Relaxed structures from a DFT study of Au on Ga's site in GaAs (F-43m)

They can include metastable forms, forms that only their symmetry keeps from distorting, and reference structures, such as a clean host or a free molecule. Many lattices were held, and may come from another functional.

A supercell with the defect (32 As, 1 Au and 31 Ga atoms, charge -2), relaxed in r2SCAN:
64
Lattice="0 11.3437 0 -11.3437 0 0 0 0 11.3437" pbc="T T T"
Ga -5.672 0.004 0
Au 0 0.004 0
Ga -8.516 2.831 0.048
Ga -5.672 5.675 0
Ga 0 5.675 0
Ga -2.827 8.52 0.048
As -9.908 1.44 1.435
As -4.237 1.418 1.414
As -1.414 4.241 1.414
As -7.076 4.271 1.419
As -9.929 7.11 1.414
As -4.267 7.08 1.418
As -7.107 9.933 1.414
As -1.436 9.911 1.436
Ga -8.516 0.052 2.827
Ga -11.295 2.831 2.827
Ga -5.666 2.832 2.828
Ga -8.515 5.681 2.828
Ga -2.828 5.67 2.828
Ga -5.677 8.519 2.828
Ga -0.048 8.52 2.827
Ga -2.827 11.299 2.827
As -1.414 1.418 4.236
As -9.929 9.933 4.236
As -7.076 1.423 4.267
As -9.924 4.271 4.267
As -4.25 4.255 4.25
As -7.093 7.097 4.25
As -1.419 7.08 4.267
As -4.267 9.928 4.267
Ga -5.672 0.003 5.671
Ga 0 0.004 5.671
Ga -8.515 2.832 5.677
Ga -2.828 2.832 5.666
Ga -5.672 5.676 5.671
Ga 0 5.675 5.671
Ga -8.515 8.519 5.666
Ga -2.828 8.519 5.677
As -9.929 1.418 7.106
As -4.267 1.423 7.076
As -7.093 4.255 7.092
As -1.419 4.271 7.076
As -9.924 7.08 7.076
As -4.25 7.097 7.092
As -7.076 9.928 7.076
As -1.414 9.933 7.107
Ga -2.827 0.052 8.516
Ga -5.677 2.832 8.515
Ga -0.048 2.831 8.516
Ga -8.515 5.67 8.515
Ga -2.828 5.681 8.515
Ga -11.295 8.52 8.516
Ga -5.666 8.519 8.515
Ga -8.516 11.299 8.516
As -7.107 1.418 9.929
As -1.436 1.44 9.907
As -9.929 4.241 9.929
As -4.267 4.271 9.924
As -7.076 7.08 9.924
As -1.414 7.11 9.929
As -9.907 9.911 9.907
As -4.237 9.933 9.929
Ga -2.827 2.831 11.295
Ga -8.516 8.52 11.295

A supercell with the defect (108 As, 1 Au and 107 Ga atoms, charge -2), relaxed in r2SCAN:
216
Lattice="0 17.0155 0 -17.0155 0 0 0 0 17.0155" pbc="T T T"
Ga -11.364 -0.001 0.001
Ga -5.651 0.001 -0.001
Ga -8.509 2.833 0
Ga -11.335 5.68 0.009
Ga -0.001 5.652 0.001
Ga -14.182 8.507 0
Ga -8.508 8.508 0.002
Ga -2.833 8.509 -0.001
Ga -5.681 11.335 0.006
Ga 0.001 11.364 -0.001
Ga -8.507 14.183 -0.001
Ga -2.827 14.189 0.047
Au -0.005 17.011 0.005
Ga -14.19 2.826 0.053
As -15.581 1.434 1.44
As -9.931 1.417 1.418
As -4.231 1.416 1.412
As -1.414 4.23 1.414
As -12.742 4.273 1.421
As -7.088 4.253 1.418
As -15.599 7.085 1.418
As -9.918 7.097 1.422
As -4.252 7.088 1.418
As -12.763 9.928 1.418
As -7.097 9.919 1.421
As -1.416 9.931 1.416
As -4.273 12.743 1.417
As -15.6 12.785 1.412
As -9.928 12.763 1.418
As -12.785 15.601 1.414
As -7.085 15.599 1.416
As -1.439 15.577 1.439
Ga -8.507 0.001 2.833
Ga -14.184 0.054 2.83
Ga -16.962 2.831 2.83
Ga -11.344 2.841 2.841
Ga -5.656 2.822 2.821
Ga -14.174 5.671 2.841
Ga -8.504 5.67 2.835
Ga -2.821 5.657 2.821
Ga -11.345 8.512 2.835
Ga -5.668 8.506 2.835
Ga 0.001 8.509 2.833
Ga -8.51 11.347 2.835
Ga -2.838 11.347 2.838
Ga -14.193 11.36 2.821
Ga -11.359 14.195 2.821
Ga -5.668 14.177 2.838
Ga -0.047 14.189 2.827
Ga -2.827 16.969 2.827
As -1.412 1.416 4.231
As -4.249 4.249 4.249
As -12.766 12.767 4.249
As -15.6 15.603 4.231
As -12.739 1.42 4.278
As -7.086 1.419 4.253
As -15.595 4.277 4.278
As -9.92 4.257 4.258
As -12.758 7.095 4.258
As -7.087 7.089 4.254
As -1.418 7.088 4.252
As -15.597 9.929 4.253
As -9.927 9.928 4.254
As -4.255 9.923 4.255
As -1.417 12.743 4.273
As -7.093 12.76 4.255
As -9.928 15.598 4.252
As -4.273 15.599 4.273
Ga -11.332 0.006 5.683
Ga 0.001 0.001 5.651
Ga -14.174 2.841 5.673
Ga -8.504 2.835 5.67
Ga -2.821 2.822 5.656
Ga -17.01 5.683 5.683
Ga -11.343 5.672 5.673
Ga -5.666 5.667 5.666
Ga -14.18 8.512 5.67
Ga -8.507 8.508 5.67
Ga -2.835 8.506 5.668
Ga -11.349 11.35 5.666
Ga -5.67 11.345 5.671
Ga -0.006 11.335 5.681
Ga -14.193 14.194 5.656
Ga -8.51 14.181 5.668
Ga -2.838 14.177 5.668
Ga -5.681 17.009 5.681
As -15.598 1.417 7.086
As -9.917 1.421 7.099
As -4.253 1.419 7.086
As -12.759 4.257 7.097
As -7.088 4.255 7.088
As -1.418 4.253 7.088
As -15.594 7.098 7.099
As -9.925 7.091 7.091
As -4.254 7.089 7.087
As -12.76 9.928 7.088
As -7.089 9.926 7.09
As -1.421 9.919 7.097
As -15.597 12.763 7.086
As -9.927 12.761 7.087
As -4.255 12.76 7.093
As -12.763 15.597 7.088
As -7.097 15.595 7.097
As -1.416 15.599 7.085
Ga -14.182 0 8.509
Ga -2.833 0.001 8.507
Ga -11.347 2.834 8.513
Ga -5.67 2.835 8.504
Ga 0 2.833 8.508
Ga -14.181 5.669 8.513
Ga -8.508 5.67 8.508
Ga -2.835 5.67 8.504
Ga -11.346 8.507 8.508
Ga -5.67 8.508 8.507
Ga -0.002 8.508 8.508
Ga -14.18 11.346 8.504
Ga -8.507 11.346 8.507
Ga -2.835 11.347 8.51
Ga -11.345 14.18 8.504
Ga -5.668 14.181 8.51
Ga 0.001 14.183 8.507
Ga -8.508 17.014 8.508
As -12.764 1.417 9.931
As -7.099 1.421 9.917
As -1.418 1.417 9.931
As -15.599 4.251 9.931
As -9.928 4.254 9.928
As -4.258 4.257 9.92
As -12.761 7.087 9.928
As -7.091 7.091 9.925
As -1.422 7.097 9.918
As -15.594 9.917 9.917
As -9.925 9.925 9.925
As -4.254 9.928 9.927
As -12.758 12.758 9.92
As -7.087 12.761 9.927
As -1.418 12.763 9.928
As -15.599 15.598 9.931
As -9.918 15.594 9.918
As -4.252 15.598 9.928
Ga -5.683 0.006 11.332
Ga -8.513 2.834 11.347
Ga -2.841 2.841 11.344
Ga -5.673 5.672 11.343
Ga -0.009 5.681 11.335
Ga -14.181 8.503 11.347
Ga -8.508 8.507 11.346
Ga -2.835 8.512 11.345
Ga -17.01 11.333 11.332
Ga -11.343 11.343 11.343
Ga -5.666 11.35 11.349
Ga -14.174 14.174 11.344
Ga -8.504 14.18 11.345
Ga -11.335 17.007 11.335
Ga -0.001 -0.001 11.364
Ga -14.196 2.82 11.362
Ga -11.351 5.665 11.351
Ga -2.821 14.195 11.359
As -4.278 1.42 12.739
As -1.421 4.273 12.742
As -15.595 12.737 12.739
As -12.742 15.595 12.742
As -15.604 1.411 12.787
As -9.931 1.417 12.764
As -12.769 4.247 12.768
As -7.097 4.257 12.759
As -15.599 7.085 12.764
As -9.929 7.087 12.761
As -4.258 7.095 12.758
As -12.759 9.919 12.759
As -7.088 9.928 12.76
As -1.418 9.928 12.763
As -9.92 12.758 12.758
As -4.249 12.767 12.766
As -7.088 15.597 12.763
As -1.414 15.601 12.785
Ga -8.508 0 14.182
Ga -2.83 0.054 14.184
Ga -11.362 2.82 14.196
Ga -5.673 2.841 14.174
Ga -0.053 2.826 14.19
Ga -14.196 5.654 14.196
Ga -8.513 5.669 14.181
Ga -2.841 5.671 14.174
Ga -11.347 8.503 14.181
Ga -5.67 8.512 14.18
Ga 0 8.507 14.182
Ga -14.174 11.343 14.174
Ga -8.504 11.346 14.18
Ga -2.821 11.36 14.193
Ga -16.962 14.186 14.184
Ga -11.344 14.174 14.174
Ga -5.656 14.194 14.193
Ga -14.19 16.962 14.19
As -12.787 1.411 15.604
As -7.086 1.417 15.598
As -1.44 1.434 15.581
As -15.604 4.228 15.604
As -9.931 4.251 15.599
As -4.278 4.277 15.595
As -12.764 7.085 15.599
As -7.099 7.098 15.594
As -1.418 7.085 15.599
As -15.598 9.929 15.598
As -9.917 9.917 15.594
As -4.253 9.929 15.597
As -12.739 12.737 15.595
As -7.086 12.763 15.597
As -1.412 12.785 15.6
As -15.581 15.576 15.581
As -9.931 15.598 15.599
As -4.231 15.603 15.6
Ga -2.83 2.831 16.962
Ga -5.683 5.683 17.01
Ga -11.332 11.333 17.01
Ga -14.184 14.186 16.962

A supercell with the defect (32 As, 1 Au and 31 Ga atoms, charge -2), relaxed in HSE06 with r2SCAN's correction to the forces for the k-mesh:
64
Lattice="0 11.3332 0 -11.3332 0 0 0 0 11.3332" pbc="T T T"
Ga -5.667 -0.001 0.001
Ga -8.508 2.825 0.048
Ga -5.667 5.666 0
Ga -0.001 5.666 0.001
Ga -2.825 8.508 0.048
As -9.895 1.439 1.438
As -4.234 1.413 1.413
As -1.413 4.234 1.413
As -7.069 4.264 1.418
As -9.92 7.1 1.413
As -4.263 7.07 1.418
As -7.1 9.92 1.413
As -1.435 9.898 1.435
Ga -8.508 0.047 2.826
Ga -11.287 2.825 2.826
Ga -5.662 2.825 2.826
Ga -8.508 5.672 2.826
Ga -2.826 5.661 2.826
Ga -5.673 8.507 2.826
Ga -0.048 8.508 2.825
Ga -2.825 11.285 2.825
As -1.413 1.413 4.234
As -4.247 4.247 4.247
As -7.086 7.086 4.247
As -9.92 9.92 4.233
As -7.07 1.418 4.263
As -9.915 4.263 4.263
As -1.418 7.07 4.263
As -4.263 9.916 4.263
Ga -5.667 0 5.667
Ga -0.001 -0.001 5.667
Ga -8.508 2.825 5.672
Ga -2.826 2.825 5.662
Ga -5.667 5.666 5.667
Ga 0 5.666 5.667
Ga -8.508 8.507 5.662
Ga -2.826 8.507 5.673
As -9.92 1.413 7.099
As -4.263 1.418 7.07
As -7.086 4.247 7.086
As -1.418 4.264 7.069
As -9.915 7.07 7.07
As -4.247 7.087 7.086
As -7.069 9.916 7.069
As -1.413 9.92 7.1
Ga -2.826 0.047 8.508
Ga -5.672 2.825 8.508
Ga -0.048 2.825 8.508
Ga -8.508 5.661 8.508
Ga -2.826 5.672 8.508
Ga -11.286 8.507 8.508
Ga -5.662 8.507 8.508
Ga -8.508 11.286 8.508
As -7.099 1.413 9.92
As -1.438 1.439 9.895
As -9.92 4.234 9.92
As -4.263 4.264 9.915
As -7.07 7.07 9.915
As -1.413 7.1 9.92
As -9.895 9.895 9.895
As -4.233 9.92 9.92
Au -11.329 0.005 11.329
Ga -2.826 2.825 11.287
Ga -8.508 8.507 11.287

A supercell with the defect (32 As, 1 Au and 31 Ga atoms, charge -2), relaxed in PBEsol with r2SCAN's correction to the forces for the k-mesh:
64
Lattice="0 11.3667 0 -11.3667 0 0 0 0 11.3667" pbc="T T T"
Ga -5.684 0 0
Au 0 0 0
Ga -8.534 2.833 0.05
Ga -5.684 5.683 0
Ga 0 5.683 0
Ga -2.833 8.533 0.05
As -9.938 1.429 1.428
As -4.243 1.417 1.416
As -1.416 4.243 1.416
As -7.091 4.276 1.422
As -9.95 7.124 1.416
As -4.275 7.092 1.422
As -1.428 9.939 1.428
As -7.123 9.95 1.416
Ga -8.534 0.049 2.833
Ga -11.318 2.833 2.833
Ga -5.677 2.833 2.834
Ga -8.533 5.689 2.834
Ga -2.834 5.677 2.834
Ga -5.69 8.533 2.834
Ga -0.05 8.533 2.833
Ga -2.833 11.317 2.833
As -1.416 1.417 4.243
As -9.95 9.95 4.243
As -7.091 1.423 4.275
As -9.944 4.276 4.275
As -4.259 4.259 4.259
As -7.107 7.108 4.259
As -1.422 7.092 4.275
As -4.275 9.945 4.275
Ga -5.684 0 5.684
Ga 0 0 5.684
Ga -8.533 2.833 5.69
Ga -2.834 2.833 5.677
Ga -5.684 5.683 5.684
Ga 0 5.683 5.684
Ga -8.533 8.533 5.677
Ga -2.834 8.533 5.69
As -9.95 1.417 7.123
As -4.275 1.423 7.091
As -7.107 4.259 7.107
As -1.422 4.276 7.091
As -9.944 7.092 7.091
As -4.259 7.108 7.107
As -7.091 9.945 7.091
As -1.416 9.95 7.123
Ga -2.833 0.049 8.534
Ga -5.69 2.833 8.533
Ga -0.05 2.833 8.534
Ga -8.533 5.677 8.533
Ga -2.834 5.689 8.533
Ga -11.318 8.533 8.534
Ga -5.677 8.533 8.533
Ga -8.534 11.317 8.534
As -7.123 1.417 9.95
As -1.428 1.429 9.938
As -9.95 4.243 9.95
As -4.275 4.276 9.944
As -7.091 7.092 9.944
As -1.416 7.124 9.95
As -9.938 9.939 9.938
As -4.243 9.95 9.95
Ga -2.833 2.833 11.318
Ga -8.534 8.533 11.318
